Relaxed structures: WSeS

In WSeS, one W atom in 12 (next to 6 S) was replaced by Mo or Ta. All runs used one cell of 36 atoms, in which the atoms and the lattice relaxed.

WSeS (P3m1), relaxed in PBE+D3(BJ) (VASP):
{"group": "P3m1", "cell": {"a": 3.219, "c": 18.637}, "sites": [["S", "1b", "1/3", "2/3", 0.9078], ["S", "1c", "2/3", "1/3", 0.5872], ["S", "1c", "2/3", "1/3", 0.7537], ["Se", "1a", 0, 0, 0.2463], ["Se", "1a", 0, 0, 0.4297], ["Se", "1b", "1/3", "2/3", 0.0827], ["W", "1a", 0, 0, 0.9903], ["W", "1b", "1/3", "2/3", 0.6704], ["W", "1c", "2/3", "1/3", 0.3379]]}

Mo substituting for W (next to 6 S) in WSeS (P3m1), 1 in 12, relaxed in PBE+D3(BJ) (VASP):
{"group": "P3m1", "cell": {"a": 6.438, "c": 18.621}, "sites": [["Mo", "1a", 0, 0, 0.6704], ["S", "1a", 0, 0, 0.9076], ["S", "1c", "2/3", "1/3", 0.5873], ["S", "1c", "2/3", "1/3", 0.7535], ["S", "3d", 0.0001, 0.5, 0.9076], ["S", "3d", 0.1668, 0.3336, 0.7536], ["S", "3d", 0.1668, 0.3337, 0.5872], ["Se", "1a", 0, 0, 0.0826], ["Se", "1b", "1/3", "2/3", 0.2464], ["Se", "1b", "1/3", "2/3", 0.43], ["Se", "3d", 0.3333, 0.1667, 0.2464], ["Se", "3d", "1/3", "1/6", 0.4299], ["Se", "3d", 0.5, 0, 0.0826], ["W", "1b", "1/3", "2/3", 0.9902], ["W", "1c", "2/3", "1/3", 0.3381], ["W", "3d", 0.0012, 0.5006, 0.6704], ["W", "3d", 0.1667, 0.3333, 0.3381], ["W", "3d", "1/3", "1/6", 0.9902]]}

Ta substituting for W (next to 6 S) in WSeS (P3m1), 1 in 12, relaxed in PBE+D3(BJ) (VASP):
{"group": "P3m1", "cell": {"a": 6.473, "c": 18.439}, "sites": [["S", "1a", 0, 0, 0.9065], ["S", "1c", "2/3", "1/3", 0.5876], ["S", "1c", "2/3", "1/3", 0.7534], ["S", "3d", 0.0001, 0.5, 0.9064], ["S", "3d", 0.1689, 0.3377, 0.5864], ["S", "3d", 0.1689, 0.3378, 0.7545], ["Se", "1a", 0, 0, 0.0822], ["Se", "1b", "1/3", "2/3", 0.2467], ["Se", "1b", "1/3", "2/3", 0.4311], ["Se", "3d", 0, 0.5, 0.0822], ["Se", "3d", 0.3332, 0.1666, 0.4313], ["Se", "3d", 0.3334, 0.1667, 0.2468], ["Ta", "1a", 0, 0, 0.6704], ["W", "1b", "1/3", "2/3", 0.9892], ["W", "1c", "2/3", "1/3", 0.339], ["W", "3d", 0.001, 0.5005, 0.6704], ["W", "3d", 0.1667, 0.3334, 0.3389], ["W", "3d", 0.3334, 0.1667, 0.9892]]}
